Relaxed structures: Pd2CuSn4

Hydrostatic pressure was applied to Pd2CuSn4. The atoms and the lattice relaxed at each pressure.

Pd2CuSn4 (R-3m), relaxed in BEEF-vdW (VASP):
{"group": "R-3m", "cell": {"a": 4.395, "c": 27.886}, "sites": [["Cu", "3a", 0, 0, 0], ["Pd", "6c", 0, 0, 0.0954], ["Sn", "6c", 0, 0, 0.2003], ["Sn", "6c", 0, 0, 0.379]]}

Pd2CuSn4 (R-3m), relaxed in r2SCAN+SOC (our DFT code):
{"group": "R-3m", "cell": {"a": 4.303, "c": 27.199}, "sites": [["Cu", "3a", 0, 0, 0], ["Pd", "6c", 0, 0, 0.0953], ["Sn", "6c", 0, 0, 0.2004], ["Sn", "6c", 0, 0, 0.3791]]}

Pd2CuSn4 (R-3m), relaxed in HISS (our DFT code):
{"group": "R-3m", "cell": {"a": 4.281, "c": 27.207}, "sites": [["Cu", "3a", 0, 0, 0], ["Pd", "6c", 0, 0, 0.0959], ["Sn", "6c", 0, 0, 0.2], ["Sn", "6c", 0, 0, 0.3803]]}

Pd2CuSn4 (R-3m), at 1 GPa, relaxed in r2SCAN (our DFT code):
{"group": "R-3m", "cell": {"a": 4.287, "c": 27.138}, "sites": [["Cu", "3a", 0, 0, 0], ["Pd", "6c", 0, 0, 0.0953], ["Sn", "6c", 0, 0, 0.2003], ["Sn", "6c", 0, 0, 0.3789]]}

Pd2CuSn4 (R-3m), at 1 GPa, relaxed in PBEsol (our DFT code):
{"group": "R-3m", "cell": {"a": 4.269, "c": 26.919}, "sites": [["Cu", "3a", 0, 0, 0], ["Pd", "6c", 0, 0, 0.0952], ["Sn", "6c", 0, 0, 0.2006], ["Sn", "6c", 0, 0, 0.3788]]}

Pd2CuSn4 (R-3m), at 1 GPa, relaxed in BEEF-vdW (VASP):
{"group": "R-3m", "cell": {"a": 4.374, "c": 27.768}, "sites": [["Cu", "3a", 0, 0, 0], ["Pd", "6c", 0, 0, 0.0953], ["Sn", "6c", 0, 0, 0.2003], ["Sn", "6c", 0, 0, 0.3788]]}

Pd2CuSn4 (R-3m), at 1 GPa, relaxed in r2SCAN+SOC (our DFT code):
{"group": "R-3m", "cell": {"a": 4.287, "c": 27.119}, "sites": [["Cu", "3a", 0, 0, 0], ["Pd", "6c", 0, 0, 0.0953], ["Sn", "6c", 0, 0, 0.2003], ["Sn", "6c", 0, 0, 0.379]]}

Pd2CuSn4 (R-3m), at 1 GPa, relaxed in HISS (our DFT code):
{"group": "R-3m", "cell": {"a": 4.265, "c": 27.126}, "sites": [["Cu", "3a", 0, 0, 0], ["Pd", "6c", 0, 0, 0.0959], ["Sn", "6c", 0, 0, 0.2], ["Sn", "6c", 0, 0, 0.38]]}

Pd2CuSn4 (R-3m), at 2 GPa, relaxed in r2SCAN (our DFT code):
{"group": "R-3m", "cell": {"a": 4.272, "c": 27.061}, "sites": [["Cu", "3a", 0, 0, 0], ["Pd", "6c", 0, 0, 0.0952], ["Sn", "6c", 0, 0, 0.2003], ["Sn", "6c", 0, 0, 0.3787]]}

Pd2CuSn4 (R-3m), at 2 GPa, relaxed in PBEsol (our DFT code):
{"group": "R-3m", "cell": {"a": 4.254, "c": 26.848}, "sites": [["Cu", "3a", 0, 0, 0], ["Pd", "6c", 0, 0, 0.0952], ["Sn", "6c", 0, 0, 0.2005], ["Sn", "6c", 0, 0, 0.3787]]}

Pd2CuSn4 (R-3m), at 2 GPa, relaxed in BEEF-vdW (VASP):
{"group": "R-3m", "cell": {"a": 4.354, "c": 27.66}, "sites": [["Cu", "3a", 0, 0, 0], ["Pd", "6c", 0, 0, 0.0953], ["Sn", "6c", 0, 0, 0.2003], ["Sn", "6c", 0, 0, 0.3786]]}

Pd2CuSn4 (R-3m), at 2 GPa, relaxed in r2SCAN+SOC (our DFT code):
{"group": "R-3m", "cell": {"a": 4.271, "c": 27.043}, "sites": [["Cu", "3a", 0, 0, 0], ["Pd", "6c", 0, 0, 0.0952], ["Sn", "6c", 0, 0, 0.2003], ["Sn", "6c", 0, 0, 0.3788]]}

Pd2CuSn4 (R-3m), at 2 GPa, relaxed in HISS (our DFT code):
{"group": "R-3m", "cell": {"a": 4.25, "c": 27.04}, "sites": [["Cu", "3a", 0, 0, 0], ["Pd", "6c", 0, 0, 0.0959], ["Sn", "6c", 0, 0, 0.2], ["Sn", "6c", 0, 0, 0.3798]]}

Pd2CuSn4 (R-3m), at 3 GPa, relaxed in r2SCAN (our DFT code):
{"group": "R-3m", "cell": {"a": 4.257, "c": 26.987}, "sites": [["Cu", "3a", 0, 0, 0], ["Pd", "6c", 0, 0, 0.0952], ["Sn", "6c", 0, 0, 0.2002], ["Sn", "6c", 0, 0, 0.3786]]}

Pd2CuSn4 (R-3m), at 3 GPa, relaxed in PBEsol (our DFT code):
{"group": "R-3m", "cell": {"a": 4.24, "c": 26.781}, "sites": [["Cu", "3a", 0, 0, 0], ["Pd", "6c", 0, 0, 0.0951], ["Sn", "6c", 0, 0, 0.2005], ["Sn", "6c", 0, 0, 0.3785]]}

Pd2CuSn4 (R-3m), at 3 GPa, relaxed in BEEF-vdW (VASP):
{"group": "R-3m", "cell": {"a": 4.336, "c": 27.559}, "sites": [["Cu", "3a", 0, 0, 0], ["Pd", "6c", 0, 0, 0.0952], ["Sn", "6c", 0, 0, 0.2002], ["Sn", "6c", 0, 0, 0.3785]]}

Pd2CuSn4 (R-3m), at 3 GPa, relaxed in r2SCAN+SOC (our DFT code):
{"group": "R-3m", "cell": {"a": 4.257, "c": 26.97}, "sites": [["Cu", "3a", 0, 0, 0], ["Pd", "6c", 0, 0, 0.0952], ["Sn", "6c", 0, 0, 0.2002], ["Sn", "6c", 0, 0, 0.3787]]}

Pd2CuSn4 (R-3m), at 3 GPa, relaxed in HISS (our DFT code):
{"group": "R-3m", "cell": {"a": 4.237, "c": 26.96}, "sites": [["Cu", "3a", 0, 0, 0], ["Pd", "6c", 0, 0, 0.0958], ["Sn", "6c", 0, 0, 0.1999], ["Sn", "6c", 0, 0, 0.3797]]}

Pd2CuSn4 (R-3m), at 4 GPa, relaxed in r2SCAN (our DFT code):
{"group": "R-3m", "cell": {"a": 4.244, "c": 26.915}, "sites": [["Cu", "3a", 0, 0, 0], ["Pd", "6c", 0, 0, 0.0952], ["Sn", "6c", 0, 0, 0.2002], ["Sn", "6c", 0, 0, 0.3784]]}

Pd2CuSn4 (R-3m), at 4 GPa, relaxed in PBEsol (our DFT code):
{"group": "R-3m", "cell": {"a": 4.227, "c": 26.716}, "sites": [["Cu", "3a", 0, 0, 0], ["Pd", "6c", 0, 0, 0.0951], ["Sn", "6c", 0, 0, 0.2004], ["Sn", "6c", 0, 0, 0.3784]]}

Pd2CuSn4 (R-3m), at 4 GPa, relaxed in BEEF-vdW (VASP):
{"group": "R-3m", "cell": {"a": 4.319, "c": 27.464}, "sites": [["Cu", "3a", 0, 0, 0], ["Pd", "6c", 0, 0, 0.0952], ["Sn", "6c", 0, 0, 0.2002], ["Sn", "6c", 0, 0, 0.3783]]}

Pd2CuSn4 (R-3m), at 4 GPa, relaxed in r2SCAN+SOC (our DFT code):
{"group": "R-3m", "cell": {"a": 4.243, "c": 26.9}, "sites": [["Cu", "3a", 0, 0, 0], ["Pd", "6c", 0, 0, 0.0952], ["Sn", "6c", 0, 0, 0.2002], ["Sn", "6c", 0, 0, 0.3785]]}

Pd2CuSn4 (R-3m), at 4 GPa, relaxed in HISS (our DFT code):
{"group": "R-3m", "cell": {"a": 4.223, "c": 26.886}, "sites": [["Cu", "3a", 0, 0, 0], ["Pd", "6c", 0, 0, 0.0958], ["Sn", "6c", 0, 0, 0.1999], ["Sn", "6c", 0, 0, 0.3795]]}

Pd2CuSn4 (R-3m), at 4 GPa, relaxed in HSE06 (our DFT code):
{"group": "R-3m", "cell": {"a": 4.24, "c": 26.935}, "sites": [["Cu", "3a", 0, 0, 0], ["Pd", "6c", 0, 0, 0.0956], ["Sn", "6c", 0, 0, 0.2002], ["Sn", "6c", 0, 0, 0.3793]]}
